Relaxed structures: ZrCu3

In ZrCu3, every Cu atom was replaced by Ag or Au. Each began in the structure of ZrCu3, and the atoms and the lattice relaxed within its symmetry.

ZrCu3 (P63/mmc), relaxed in optB86b-vdW (VASP):
{"group": "P6_3/mmc", "cell": {"a": 5.646, "c": 4.21}, "sites": [["Cu", "6h", 0.1508, 0.3016, 0.75], ["Zr", "2c", "1/3", "2/3", 0.25]]}

ZrCu3 (P63/mmc), relaxed in r2SCAN-L (VASP):
{"group": "P6_3/mmc", "cell": {"a": 5.672, "c": 4.221}, "sites": [["Cu", "6h", 0.15, 0.3, 0.75], ["Zr", "2c", "1/3", "2/3", 0.25]]}

ZrCu3 (P63/mmc), relaxed in HSE06 (our DFT code):
{"group": "P6_3/mmc", "cell": {"a": 5.68, "c": 4.249}, "sites": [["Cu", "6h", 0.1513, 0.3026, 0.75], ["Zr", "2c", "1/3", "2/3", 0.25]]}

ZrCu3 (P63/mmc), relaxed in AM05 (SIESTA):
{"group": "P6_3/mmc", "cell": {"a": 5.574, "c": 4.192}, "sites": [["Cu", "6h", 0.1511, 0.3022, 0.75], ["Zr", "2c", "1/3", "2/3", 0.25]]}

ZrAg3 (P63/mmc), unstable to distortion according to a learned potential, relaxed in PBEsol (our DFT code):
{"group": "P6_3/mmc", "cell": {"a": 5.962, "c": 4.685}, "sites": [["Ag", "6h", 0.1645, 0.329, 0.75], ["Zr", "2c", "1/3", "2/3", 0.25]]}

ZrAg3 (P63/mmc), unstable to distortion according to a learned potential, relaxed in optB86b-vdW (VASP):
{"group": "P6_3/mmc", "cell": {"a": 6.011, "c": 4.713}, "sites": [["Ag", "6h", 0.1647, 0.3295, 0.75], ["Zr", "2c", "1/3", "2/3", 0.25]]}

ZrAg3 (P63/mmc), unstable to distortion according to a learned potential, relaxed in r2SCAN-L (VASP):
{"group": "P6_3/mmc", "cell": {"a": 6.072, "c": 4.746}, "sites": [["Ag", "6h", 0.1649, 0.3298, 0.75], ["Zr", "2c", "1/3", "2/3", 0.25]]}

ZrAg3 (P63/mmc), unstable to distortion according to a learned potential, relaxed in r2SCAN+SOC (our DFT code):
{"group": "P6_3/mmc", "cell": {"a": 6.039, "c": 4.715}, "sites": [["Ag", "6h", 0.1643, 0.3287, 0.75], ["Zr", "2c", "1/3", "2/3", 0.25]]}

ZrAg3 (P63/mmc), unstable to distortion according to a learned potential, relaxed in HSE06 (our DFT code):
{"group": "P6_3/mmc", "cell": {"a": 6.057, "c": 4.748}, "sites": [["Ag", "6h", 0.1655, 0.331, 0.75], ["Zr", "2c", "1/3", "2/3", 0.25]]}

ZrAg3 (P63/mmc), unstable to distortion according to a learned potential, relaxed in AM05 (SIESTA):
{"group": "P6_3/mmc", "cell": {"a": 5.977, "c": 4.704}, "sites": [["Ag", "6h", 0.1648, 0.3296, 0.75], ["Zr", "2c", "1/3", "2/3", 0.25]]}

ZrAu3 (P63/mmc), relaxed in PBEsol (our DFT code):
{"group": "P6_3/mmc", "cell": {"a": 5.962, "c": 4.674}, "sites": [["Au", "6h", 0.1668, 0.3336, 0.75], ["Zr", "2c", "1/3", "2/3", 0.25]]}

ZrAu3 (P63/mmc), relaxed in optB86b-vdW (VASP):
{"group": "P6_3/mmc", "cell": {"a": 6.017, "c": 4.699}, "sites": [["Au", "6h", 0.1671, 0.3342, 0.75], ["Zr", "2c", "1/3", "2/3", 0.25]]}

ZrAu3 (P63/mmc), relaxed in r2SCAN-L (VASP):
{"group": "P6_3/mmc", "cell": {"a": 6.087, "c": 4.714}, "sites": [["Au", "6h", 0.1675, 0.335, 0.75], ["Zr", "2c", "1/3", "2/3", 0.25]]}

ZrAu3 (P63/mmc), relaxed in r2SCAN+SOC (our DFT code):
{"group": "P6_3/mmc", "cell": {"a": 6.018, "c": 4.678}, "sites": [["Au", "6h", 0.1664, 0.3328, 0.75], ["Zr", "2c", "1/3", "2/3", 0.25]]}

ZrAu3 (P63/mmc), relaxed in HSE06 (our DFT code):
{"group": "P6_3/mmc", "cell": {"a": 6.019, "c": 4.709}, "sites": [["Au", "6h", 0.1674, 0.3347, 0.75], ["Zr", "2c", "1/3", "2/3", 0.25]]}

ZrAu3 (P63/mmc), relaxed in AM05 (SIESTA):
{"group": "P6_3/mmc", "cell": {"a": 5.964, "c": 4.691}, "sites": [["Au", "6h", 0.167, 0.3341, 0.75], ["Zr", "2c", "1/3", "2/3", 0.25]]}
